BaInBi (P63/mmc)

This crystal was derived from BaAgBi (P63/mmc) by replacing Ag by In.

How was it computed?
We optimised the atoms and lattice with plane-wave PBEsol in VASP, keeping the symmetry. For comparison we relaxed it with the machine-learned potential MACE-MPA-0.

Computing times, on virtual CPUs of a shared server
Method | k-points | One run
PBEsol (VASP) | 9×9×4 | 2.6 min on 2 CPUs
MACE-MPA-0 | n/a | under 1 s on 1 CPU
One run is the wall time to compute the 6-atom cell from scratch, at fixed geometry with those k-points, plus any analysis of its bands, orbitals and charges, which differs between methods.

A machine-learned potential finds that this structure, once disturbed, distorts and gains at least 12 meV per atom. The density of states is a broadened average over interpolated bands, and can be 20% or more from the value at the Fermi level itself.

Where are the atoms?
The crystal is hexagonal (P63/mmc). Its primitive cell in POSCAR format:
BaInBi
1.0
5.2238 0 0
-2.6119 4.5239 0
0 0 9.2014
In Ba Bi
2 2 2
Direct
0.6667 0.3333 0.75
0.3333 0.6667 0.25
0 0 0
0 0 0.5
0.6667 0.3333 0.25
0.3333 0.6667 0.75

What is known of its stability?
At 0 K, local-orbital WC in the program SIESTA finds it unstable, with imaginary vibration at the zone centre (down to 53i cm⁻¹).

What does the calculation predict?
Property | PBEsol | MACE-MPA-0
Formation energy (eV/atom) | −0.541 | −0.540
Volume per atom (Å³) | 36.24 | 38.62
Bulk modulus (GPa) | n/a | 25
Density of states at E_F (states/eV per atom) | 0.73 | n/a
Highest phonon at Γ (cm⁻¹) | n/a | 92

It has no band gap in PBEsol. With 12×12×6 k-points in place of 9×9×4, PBEsol gives a density of states at E_F of 0.80 states/eV per atom. Local-orbital WC in the program SIESTA disagrees on the highest TO phonon at Γ, giving 118 cm⁻¹.